Relaxed structures: MnPd

A uniaxial stress strained MnPd along [110]. Positive strain is tensile. The atoms and the rest of the lattice relaxed, so that the only stress is the imposed one.

MnPd (P4/mmm), spin-polarized, relaxed in r2SCAN (our DFT code):
{"group": "P4/mmm", "cell": {"a": 3.189, "c": 2.952}, "sites": [["Mn", "1c", 0.5, 0.5, 0], ["Pd", "1b", 0, 0, 0.5]]}

MnPd (P4/mmm), spin-polarized, relaxed in LDA (VASP):
{"group": "P4/mmm", "cell": {"a": 3.11, "c": 2.801}, "sites": [["Mn", "1c", 0.5, 0.5, 0], ["Pd", "1b", 0, 0, 0.5]]}

MnPd (P4/mmm), spin-polarized, relaxed in TM (VASP):
{"group": "P4/mmm", "cell": {"a": 3.149, "c": 2.904}, "sites": [["Mn", "1c", 0.5, 0.5, 0], ["Pd", "1b", 0, 0, 0.5]]}

MnPd (P4/mmm), spin-polarized, relaxed in HSE12s (our DFT code):
{"group": "P4/mmm", "cell": {"a": 3.248, "c": 3.012}, "sites": [["Mn", "1c", 0.5, 0.5, 0], ["Pd", "1b", 0, 0, 0.5]]}

MnPd (P4/mmm), -0.75% uniaxial strain along [110], spin-polarized, relaxed in r2SCAN (our DFT code):
{"group": "Cmmm", "cell": {"a": 4.476, "b": 4.507, "c": 2.966}, "sites": [["Mn", "2a", 0, 0, 0], ["Pd", "2c", 0, 0.5, 0.5]]}

MnPd (P4/mmm), -0.75% uniaxial strain along [110], spin-polarized, relaxed in PBEsol (our DFT code):
{"group": "Cmmm", "cell": {"a": 4.421, "b": 4.448, "c": 2.88}, "sites": [["Mn", "2a", 0, 0, 0], ["Pd", "2c", 0, 0.5, 0.5]]}

MnPd (P4/mmm), -0.75% uniaxial strain along [110], spin-polarized, relaxed in LDA (VASP):
{"group": "Cmmm", "cell": {"a": 4.366, "b": 4.393, "c": 2.817}, "sites": [["Mn", "2a", 0, 0, 0], ["Pd", "2c", 0, 0.5, 0.5]]}

MnPd (P4/mmm), -0.75% uniaxial strain along [110], spin-polarized, relaxed in TM (VASP):
{"group": "Cmmm", "cell": {"a": 4.42, "b": 4.44, "c": 2.922}, "sites": [["Mn", "2a", 0, 0, 0], ["Pd", "2c", 0, 0.5, 0.5]]}

MnPd (P4/mmm), -0.75% uniaxial strain along [110], spin-polarized, relaxed in HSE06 (our DFT code):
{"group": "Cmmm", "cell": {"a": 4.529, "b": 4.563, "c": 3.007}, "sites": [["Mn", "2a", 0, 0, 0], ["Pd", "2c", 0, 0.5, 0.5]]}

MnPd (P4/mmm), -1.5% uniaxial strain along [110], spin-polarized, relaxed in r2SCAN (our DFT code):
{"group": "Cmmm", "cell": {"a": 4.442, "b": 4.505, "c": 2.982}, "sites": [["Mn", "2a", 0, 0, 0], ["Pd", "2c", 0, 0.5, 0.5]]}

MnPd (P4/mmm), -1.5% uniaxial strain along [110], spin-polarized, relaxed in PBEsol (our DFT code):
{"group": "Cmmm", "cell": {"a": 4.387, "b": 4.438, "c": 2.9}, "sites": [["Mn", "2a", 0, 0, 0], ["Pd", "2c", 0, 0.5, 0.5]]}

MnPd (P4/mmm), -1.5% uniaxial strain along [110], spin-polarized, relaxed in LDA (VASP):
{"group": "Cmmm", "cell": {"a": 4.333, "b": 4.383, "c": 2.837}, "sites": [["Mn", "2a", 0, 0, 0], ["Pd", "2c", 0, 0.5, 0.5]]}

MnPd (P4/mmm), -1.5% uniaxial strain along [110], spin-polarized, relaxed in TM (VASP):
{"group": "Cmmm", "cell": {"a": 4.387, "b": 4.435, "c": 2.938}, "sites": [["Mn", "2a", 0, 0, 0], ["Pd", "2c", 0, 0.5, 0.5]]}

MnPd (P4/mmm), -1.5% uniaxial strain along [110], spin-polarized, relaxed in HSE06 (our DFT code):
{"group": "Cmmm", "cell": {"a": 4.494, "b": 4.563, "c": 3.02}, "sites": [["Mn", "2a", 0, 0, 0], ["Pd", "2c", 0, 0.5, 0.5]]}

MnPd (P4/mmm), -2.25% uniaxial strain along [110], spin-polarized, relaxed in r2SCAN (our DFT code):
{"group": "Cmmm", "cell": {"a": 4.408, "b": 4.501, "c": 2.999}, "sites": [["Mn", "2a", 0, 0, 0], ["Pd", "2c", 0, 0.5, 0.5]]}

MnPd (P4/mmm), -2.25% uniaxial strain along [110], spin-polarized, relaxed in PBEsol (our DFT code):
{"group": "Cmmm", "cell": {"a": 4.354, "b": 4.425, "c": 2.924}, "sites": [["Mn", "2a", 0, 0, 0], ["Pd", "2c", 0, 0.5, 0.5]]}

MnPd (P4/mmm), -2.25% uniaxial strain along [110], spin-polarized, relaxed in TM (VASP):
{"group": "Cmmm", "cell": {"a": 4.353, "b": 4.43, "c": 2.956}, "sites": [["Mn", "2a", 0, 0, 0], ["Pd", "2c", 0, 0.5, 0.5]]}

MnPd (P4/mmm), -2.25% uniaxial strain along [110], spin-polarized, relaxed in HSE12s (our DFT code):
{"group": "Cmmm", "cell": {"a": 4.49, "b": 4.594, "c": 3.052}, "sites": [["Mn", "2a", 0, 0, 0], ["Pd", "2c", 0, 0.5, 0.5]]}

MnPd (P4/mmm), -2.25% uniaxial strain along [110], spin-polarized, relaxed in HSE06 (our DFT code):
{"group": "Cmmm", "cell": {"a": 4.46, "b": 4.561, "c": 3.035}, "sites": [["Mn", "2a", 0, 0, 0], ["Pd", "2c", 0, 0.5, 0.5]]}

MnPd (P4/mmm), -2.25% uniaxial strain along [110], other dimensions held, spin-polarized, relaxed in r2SCAN (our DFT code):
{"group": "Cmmm", "cell": {"a": 4.408, "b": 4.51, "c": 2.952}, "sites": [["Mn", "2a", 0, 0, 0], ["Pd", "2c", 0, 0.5, 0.5]]}

MnPd (P4/mmm), -2.25% uniaxial strain along [110], other dimensions held, spin-polarized, relaxed in PBEsol (our DFT code):
{"group": "Cmmm", "cell": {"a": 4.354, "b": 4.454, "c": 2.863}, "sites": [["Mn", "2a", 0, 0, 0], ["Pd", "2c", 0, 0.5, 0.5]]}

MnPd (P4/mmm), -2.25% uniaxial strain along [110], other dimensions held, spin-polarized, relaxed in LDA (VASP):
{"group": "Cmmm", "cell": {"a": 4.3, "b": 4.399, "c": 2.801}, "sites": [["Mn", "2a", 0, 0, 0], ["Pd", "2c", 0, 0.5, 0.5]]}

MnPd (P4/mmm), -2.25% uniaxial strain along [110], other dimensions held, spin-polarized, relaxed in TM (VASP):
{"group": "Cmmm", "cell": {"a": 4.353, "b": 4.453, "c": 2.904}, "sites": [["Mn", "2a", 0, 0, 0], ["Pd", "2c", 0, 0.5, 0.5]]}

MnPd (P4/mmm), -2.25% uniaxial strain along [110], other dimensions held, spin-polarized, relaxed in HSE06 (our DFT code):
{"group": "Cmmm", "cell": {"a": 4.46, "b": 4.563, "c": 2.995}, "sites": [["Mn", "2a", 0, 0, 0], ["Pd", "2c", 0, 0.5, 0.5]]}
